Magnetic moments of Er4Eu2Al2Si7 (C2/m)

The starting structure is that of Er6Al2Ge7 (C2/m), with the Er on one of its sites replaced by Eu, and Ge replaced by Si.

Method
VASP relaxed the atoms and the lattice in PBE+U, with PBE PAW potentials (Al, Si, Eu, Er_3), a 520 eV cutoff, Gaussian smearing of 0.1 eV, U = 6 eV on Eu f and 7×7×2 k-points along the computed cell's own vectors. The spins are collinear and spin–orbit coupling is left out, so no moment has an orbital part. An atom's moment is the part within a sphere round it, so the atoms' moments needn't add up to the cell's. In a test, a search of spin orders like the one below ended with antiparallel spins for three in four known antiferromagnets, and with parallel ones for seven in eight ferromagnets.

Computing times, on virtual CPUs of a shared server
Method | k-points | Work | Runs | Total CPU time
PBE+U (VASP) | 7×7×2 | 1 cell of 15 atoms, relaxed | 4 | 22 h
A total includes any relaxation, mostly from another method's geometry, and further runs for band edges, spin states, other properties or references, whose cells and meshes can differ.

The 4f electrons of Er are frozen in the core, as in Er³⁺, so no computed moment includes theirs. By Hund's rules the free ion has 9 μB, from spin and orbit together, and a crystal's field can lower that. The PBE+U formation energy is against the pure elements, each relaxed by the same method, and has no fitted corrections. In a test on known compounds, such values lay typically 0.05 eV per atom from measured enthalpies, and over 0.18 in one case of ten. It doesn't show whether the crystal is stable against other compounds.

Structure
The crystal is monoclinic, C2/m (No. 12), with a = 10.551 Å, b = 4.072 Å, c = 14.529 Å, β = 94.8°. These and the sites are of the conventional cell, and the computed one has 15 atoms.

Element | Site | Position | Spin moment in PBE+U, without the 4f electrons of Er (μB)
Al | 4i | 0.3277, 0, 0.3371 | 0.00
Si | 4i | 0.5856, 0, 0.1051 | −0.01
Si | 4i | 0.7314, 0, 0.2432 | −0.01
Si | 4i | 0.0707, 0, 0.5690 | 0.00
Si | 2a | 0, 0, 0 | −0.03
Eu | 4i | 0.3008, 0, 0.0933 | 6.70
Er | 4i | 0.0194, 0, 0.2418 | 0.04
Er | 4i | 0.3607, 0, 0.5683 | 0.01

Results
Property | Method and value
Net spin moment of the 15-atom cell, without the 4f electrons of Er | PBE+U gives 14.39 μB
Formation energy | PBE+U gives −0.556 eV/atom
Volume | PBE+U gives 20.73 Å³ per atom

In PBE+U the state given has parallel spins, and no gap or one of under 0.1 eV. Its spins started with sizes of 7 μB on Eu. The crystal was first relaxed from a start with parallel spins, and one other pattern of signs was then tried at that geometry. The first state is the one given. The other had antiparallel spins that cancel, and lay 8 meV per atom of Eu above it. So small a difference leaves the true order open. The relaxation kept the symmetry of the atoms and their starting spins. Any distortions of under 0.02 Å were then averaged out.